Relaxed structures: Y2O3

The amount of H in Y2O3 was varied, by putting it in place of one O atom (6-fold site) in cells of 45, 30 and 15 atoms. In each cell the atoms and the lattice relaxed.

Y2O3 (P-3m1), relaxed in rVV10 (Quantum ESPRESSO):
{"group": "P-3m1", "cell": {"a": 3.683, "c": 5.905}, "sites": [["O", "1a", 0, 0, 0], ["O", "2d", "1/3", "2/3", 0.6467], ["Y", "2d", "1/3", "2/3", 0.2489]]}

H substituting for O (6-fold site) in Y2O3 (P-3m1), 3.7% H, spin-polarized, relaxed in r2SCAN (our DFT code):
{"group": "R-3m", "cell": {"a": 10.994, "c": 17.565}, "sites": [["H", "3a", 0, 0, 0], ["O", "6c", 0, 0, 0.3343], ["O", "18f", 0, 0.3371, 0], ["O", "18h", 0.11, 0.22, 0.1164], ["O", "18h", 0.1106, 0.5553, 0.1186], ["O", "18h", 0.1106, 0.2212, 0.7845], ["Y", "18h", 0.1061, 0.5531, 0.5836], ["Y", "18h", 0.1108, 0.5554, 0.9171], ["Y", "18h", 0.1111, 0.2222, 0.5832]]}

H substituting for O (6-fold site) in Y2O3 (P-3m1), 3.7% H, spin-polarized, relaxed in PBEsol (our DFT code):
{"group": "R-3m", "cell": {"a": 10.939, "c": 17.367}, "sites": [["H", "3a", 0, 0, 0], ["O", "6c", 0, 0, 0.3342], ["O", "18f", 0, 0.3363, 0], ["O", "18h", 0.1097, 0.2194, 0.1162], ["O", "18h", 0.1105, 0.5553, 0.1185], ["O", "18h", 0.1105, 0.2211, 0.7846], ["Y", "18h", 0.1057, 0.5528, 0.5836], ["Y", "18h", 0.1108, 0.5554, 0.9172], ["Y", "18h", 0.111, 0.5555, 0.25]]}

H substituting for O (6-fold site) in Y2O3 (P-3m1), 3.7% H, spin-polarized, relaxed in r2SCAN+rVV10 (our DFT code):
{"group": "R-3m", "cell": {"a": 10.974, "c": 17.466}, "sites": [["H", "3a", 0, 0, 0], ["O", "6c", 0, 0, 0.3342], ["O", "18f", 0, 0.337, 0], ["O", "18h", 0.11, 0.22, 0.1164], ["O", "18h", 0.1106, 0.5553, 0.1185], ["O", "18h", 0.1106, 0.2212, 0.7844], ["Y", "18h", 0.1061, 0.5531, 0.5838], ["Y", "18h", 0.1108, 0.5554, 0.9172], ["Y", "18h", 0.1111, 0.2222, 0.5834]]}

H substituting for O (6-fold site) in Y2O3 (P-3m1), 5.56% H, spin-polarized, relaxed in r2SCAN (our DFT code):
{"group": "P-31m", "cell": {"a": 6.393, "c": 11.558}, "sites": [["H", "1a", 0, 0, 0], ["O", "1b", 0, 0, 0.5], ["O", "2c", "1/3", "2/3", 0], ["O", "2d", "1/3", "2/3", 0.5], ["O", "6k", 0, 0.3162, 0.8287], ["O", "6k", 0, 0.3358, 0.3245], ["Y", "6k", 0, 0.3323, 0.6249], ["Y", "6k", 0, 0.3499, 0.1278]]}

H substituting for O (6-fold site) in Y2O3 (P-3m1), 5.56% H, spin-polarized, relaxed in r2SCAN+rVV10 (our DFT code):
{"group": "P-31m", "cell": {"a": 6.387, "c": 11.451}, "sites": [["H", "1a", 0, 0, 0], ["O", "1b", 0, 0, 0.5], ["O", "2c", "1/3", "2/3", 0], ["O", "2d", "1/3", "2/3", 0.5], ["O", "6k", 0, 0.3161, 0.8295], ["O", "6k", 0, 0.3358, 0.3249], ["Y", "6k", 0, 0.3323, 0.6247], ["Y", "6k", 0, 0.3496, 0.127]]}

H substituting for O (6-fold site) in Y2O3 (P-3m1), 11.1% H, relaxed in r2SCAN (our DFT code):
{"group": "P-31m", "cell": {"a": 6.424, "c": 5.775}, "sites": [["H", "1a", 0, 0, 0], ["O", "2c", "1/3", "2/3", 0], ["O", "6k", 0, 0.3236, 0.3451], ["Y", "6k", 0, 0.3451, 0.7467]]}

H substituting for O (6-fold site) in Y2O3 (P-3m1), 11.1% H, relaxed in PBEsol (our DFT code):
{"group": "P-31m", "cell": {"a": 6.392, "c": 5.703}, "sites": [["H", "1a", 0, 0, 0], ["O", "2c", "1/3", "2/3", 0], ["O", "6k", 0, 0.3231, 0.3444], ["Y", "6k", 0, 0.3454, 0.7473]]}

H substituting for O (6-fold site) in Y2O3 (P-3m1), 11.1% H, relaxed in rVV10 (Quantum ESPRESSO):
{"group": "P-31m", "cell": {"a": 6.469, "c": 5.834}, "sites": [["H", "1a", 0, 0, 0], ["O", "2c", "1/3", "2/3", 0], ["O", "6k", 0, 0.3243, 0.3456], ["Y", "6k", 0, 0.3442, 0.7478]]}

H substituting for O (6-fold site) in Y2O3 (P-3m1), 11.1% H, relaxed in r2SCAN+rVV10 (our DFT code):
{"group": "P-31m", "cell": {"a": 6.414, "c": 5.736}, "sites": [["H", "1a", 0, 0, 0], ["O", "2c", "1/3", "2/3", 0], ["O", "6k", 0, 0.3235, 0.3445], ["Y", "6k", 0, 0.345, 0.7474]]}
